Relaxed structures: CsRbCaBrI3

In CsRbCaBrI3, every Rb atom was replaced by K or Tl. Each began in the structure of CsRbCaBrI3, and the atoms and the lattice relaxed within its symmetry.

CsRbCaBrI3 (Imm2), relaxed in HSE06 (our DFT code):
{"group": "Imm2", "cell": {"a": 5.691, "b": 6.14, "c": 19.181}, "sites": [["Br", "2b", 0, 0.5, 0.4985], ["Ca", "2a", 0, 0, 0.9992], ["Cs", "2a", 0, 0, 0.3596], ["I", "2a", 0, 0, 0.1621], ["I", "2a", 0, 0, 0.8352], ["I", "2b", 0, 0.5, 0.0045], ["Rb", "2a", 0, 0, 0.6409]]}

CsRbCaBrI3 (Imm2), relaxed in TPSS (VASP):
{"group": "Imm2", "cell": {"a": 5.726, "b": 6.178, "c": 19.346}, "sites": [["Br", "2b", 0, 0.5, 0.499], ["Ca", "2a", 0, 0, 0.9993], ["Cs", "2a", 0, 0, 0.3598], ["I", "2a", 0, 0, 0.1612], ["I", "2a", 0, 0, 0.8363], ["I", "2b", 0, 0.5, 0.0039], ["Rb", "2a", 0, 0, 0.6405]]}

CsRbCaBrI3 (Imm2), relaxed in HISS (our DFT code):
{"group": "Imm2", "cell": {"a": 5.667, "b": 6.116, "c": 19.081}, "sites": [["Br", "2b", 0, 0.5, 0.4982], ["Ca", "2a", 0, 0, 0.9991], ["Cs", "2a", 0, 0, 0.36], ["I", "2a", 0, 0, 0.1624], ["I", "2a", 0, 0, 0.8348], ["I", "2b", 0, 0.5, 0.0044], ["Rb", "2a", 0, 0, 0.6409]]}

CsKCaBrI3 (Imm2), unstable to distortion according to a learned potential, relaxed in PBEsol (our DFT code):
{"group": "Imm2", "cell": {"a": 5.574, "b": 6.013, "c": 18.505}, "sites": [["Br", "2b", 0, 0.5, 0.4962], ["Ca", "2a", 0, 0, 0.998], ["Cs", "2a", 0, 0, 0.3619], ["I", "2a", 0, 0, 0.1638], ["I", "2a", 0, 0, 0.8307], ["I", "2b", 0, 0.5, 0.0087], ["K", "2a", 0, 0, 0.6408]]}

CsKCaBrI3 (Imm2), unstable to distortion according to a learned potential, relaxed in r2SCAN (our DFT code):
{"group": "Imm2", "cell": {"a": 5.638, "b": 6.098, "c": 18.849}, "sites": [["Br", "2b", 0, 0.5, 0.4967], ["Ca", "2a", 0, 0, 0.9982], ["Cs", "2a", 0, 0, 0.3613], ["I", "2a", 0, 0, 0.1633], ["I", "2a", 0, 0, 0.831], ["I", "2b", 0, 0.5, 0.0084], ["K", "2a", 0, 0, 0.641]]}

CsKCaBrI3 (Imm2), unstable to distortion according to a learned potential, relaxed in LDA (GPAW):
{"group": "Imm2", "cell": {"a": 5.47, "b": 5.889, "c": 18.06}, "sites": [["Br", "2b", 0, 0.5, 0.4958], ["Ca", "2a", 0, 0, 0.9973], ["Cs", "2a", 0, 0, 0.3632], ["I", "2a", 0, 0, 0.1652], ["I", "2a", 0, 0, 0.8284], ["I", "2b", 0, 0.5, 0.0104], ["K", "2a", 0, 0, 0.6398]]}

CsKCaBrI3 (Imm2), unstable to distortion according to a learned potential, relaxed in TPSS (VASP):
{"group": "Imm2", "cell": {"a": 5.7, "b": 6.172, "c": 19.065}, "sites": [["Br", "2b", 0, 0.5, 0.4973], ["Ca", "2a", 0, 0, 0.9984], ["Cs", "2a", 0, 0, 0.3606], ["I", "2a", 0, 0, 0.1621], ["I", "2a", 0, 0, 0.8328], ["I", "2b", 0, 0.5, 0.0077], ["K", "2a", 0, 0, 0.6411]]}

CsKCaBrI3 (Imm2), unstable to distortion according to a learned potential, relaxed in HISS (our DFT code):
{"group": "Imm2", "cell": {"a": 5.645, "b": 6.115, "c": 18.827}, "sites": [["Br", "2b", 0, 0.5, 0.496], ["Ca", "2a", 0, 0, 0.9983], ["Cs", "2a", 0, 0, 0.3609], ["I", "2a", 0, 0, 0.1631], ["I", "2a", 0, 0, 0.8315], ["I", "2b", 0, 0.5, 0.0082], ["K", "2a", 0, 0, 0.6418]]}

CsTlCaBrI3 (Imm2), unstable to distortion according to a learned potential, relaxed in PBEsol (our DFT code):
{"group": "Imm2", "cell": {"a": 5.53, "b": 5.983, "c": 18.317}, "sites": [["Br", "2b", 0, 0.5, 0.4925], ["Ca", "2a", 0, 0, 0.9979], ["Cs", "2a", 0, 0, 0.3629], ["I", "2a", 0, 0, 0.1645], ["I", "2a", 0, 0, 0.8269], ["I", "2b", 0, 0.5, 0.0116], ["Tl", "2a", 0, 0, 0.6436]]}

CsTlCaBrI3 (Imm2), unstable to distortion according to a learned potential, relaxed in r2SCAN (our DFT code):
{"group": "Imm2", "cell": {"a": 5.607, "b": 6.077, "c": 18.728}, "sites": [["Br", "2b", 0, 0.5, 0.4936], ["Ca", "2a", 0, 0, 0.9985], ["Cs", "2a", 0, 0, 0.362], ["I", "2a", 0, 0, 0.1639], ["I", "2a", 0, 0, 0.8281], ["I", "2b", 0, 0.5, 0.0094], ["Tl", "2a", 0, 0, 0.6444]]}

CsTlCaBrI3 (Imm2), unstable to distortion according to a learned potential, relaxed in LDA (GPAW):
{"group": "Imm2", "cell": {"a": 5.433, "b": 5.856, "c": 17.931}, "sites": [["Br", "2b", 0, 0.5, 0.4932], ["Ca", "2a", 0, 0, 0.9972], ["Cs", "2a", 0, 0, 0.3639], ["I", "2a", 0, 0, 0.1656], ["I", "2a", 0, 0, 0.8254], ["I", "2b", 0, 0.5, 0.0126], ["Tl", "2a", 0, 0, 0.642]]}

CsTlCaBrI3 (Imm2), unstable to distortion according to a learned potential, relaxed in TPSS (VASP):
{"group": "Imm2", "cell": {"a": 5.664, "b": 6.155, "c": 18.863}, "sites": [["Br", "2b", 0, 0.5, 0.4934], ["Ca", "2a", 0, 0, 0.9984], ["Cs", "2a", 0, 0, 0.3616], ["I", "2a", 0, 0, 0.1627], ["I", "2a", 0, 0, 0.8292], ["I", "2b", 0, 0.5, 0.0102], ["Tl", "2a", 0, 0, 0.6444]]}

CsTlCaBrI3 (Imm2), unstable to distortion according to a learned potential, relaxed in HISS (our DFT code):
{"group": "Imm2", "cell": {"a": 5.611, "b": 6.094, "c": 18.713}, "sites": [["Br", "2b", 0, 0.5, 0.4917], ["Ca", "2a", 0, 0, 0.9987], ["Cs", "2a", 0, 0, 0.3618], ["I", "2a", 0, 0, 0.1638], ["I", "2a", 0, 0, 0.8285], ["I", "2b", 0, 0.5, 0.0095], ["Tl", "2a", 0, 0, 0.646]]}

CsKCaBrI3 (Imm2), held on the lattice of CsRbCaBrI3, relaxed in HSE06 (our DFT code):
{"group": "Imm2", "cell": {"a": 5.691, "b": 6.14, "c": 19.181}, "sites": [["Br", "2b", 0, 0.5, 0.4964], ["Ca", "2a", 0, 0, 0.9986], ["Cs", "2a", 0, 0, 0.3598], ["I", "2a", 0, 0, 0.1617], ["I", "2a", 0, 0, 0.8332], ["I", "2b", 0, 0.5, 0.0082], ["K", "2a", 0, 0, 0.6422]]}

CsKCaBrI3 (Imm2), held on the lattice of CsRbCaBrI3, relaxed in PBEsol (our DFT code):
{"group": "Imm2", "cell": {"a": 5.595, "b": 6.015, "c": 18.75}, "sites": [["Br", "2b", 0, 0.5, 0.4959], ["Ca", "2a", 0, 0, 0.9982], ["Cs", "2a", 0, 0, 0.3612], ["I", "2a", 0, 0, 0.1628], ["I", "2a", 0, 0, 0.8321], ["I", "2b", 0, 0.5, 0.0083], ["K", "2a", 0, 0, 0.6415]]}

CsKCaBrI3 (Imm2), held on the lattice of CsRbCaBrI3, relaxed in r2SCAN (our DFT code):
{"group": "Imm2", "cell": {"a": 5.662, "b": 6.098, "c": 19.108}, "sites": [["Br", "2b", 0, 0.5, 0.4965], ["Ca", "2a", 0, 0, 0.9984], ["Cs", "2a", 0, 0, 0.3606], ["I", "2a", 0, 0, 0.1623], ["I", "2a", 0, 0, 0.8325], ["I", "2b", 0, 0.5, 0.008], ["K", "2a", 0, 0, 0.6416]]}

CsKCaBrI3 (Imm2), held on the lattice of CsRbCaBrI3, relaxed in LDA (GPAW):
{"group": "Imm2", "cell": {"a": 5.491, "b": 5.887, "c": 18.305}, "sites": [["Br", "2b", 0, 0.5, 0.495], ["Ca", "2a", 0, 0, 0.9975], ["Cs", "2a", 0, 0, 0.3624], ["I", "2a", 0, 0, 0.1642], ["I", "2a", 0, 0, 0.8297], ["I", "2b", 0, 0.5, 0.0102], ["K", "2a", 0, 0, 0.6409]]}

CsKCaBrI3 (Imm2), held on the lattice of CsRbCaBrI3, relaxed in TPSS (VASP):
{"group": "Imm2", "cell": {"a": 5.725, "b": 6.178, "c": 19.353}, "sites": [["Br", "2b", 0, 0.5, 0.4975], ["Ca", "2a", 0, 0, 0.9987], ["Cs", "2a", 0, 0, 0.36], ["I", "2a", 0, 0, 0.1609], ["I", "2a", 0, 0, 0.8347], ["I", "2b", 0, 0.5, 0.0073], ["K", "2a", 0, 0, 0.6409]]}

CsKCaBrI3 (Imm2), held on the lattice of CsRbCaBrI3, relaxed in HISS (our DFT code):
{"group": "Imm2", "cell": {"a": 5.667, "b": 6.116, "c": 19.081}, "sites": [["Br", "2b", 0, 0.5, 0.4959], ["Ca", "2a", 0, 0, 0.9985], ["Cs", "2a", 0, 0, 0.3602], ["I", "2a", 0, 0, 0.1621], ["I", "2a", 0, 0, 0.833], ["I", "2b", 0, 0.5, 0.0079], ["K", "2a", 0, 0, 0.6423]]}
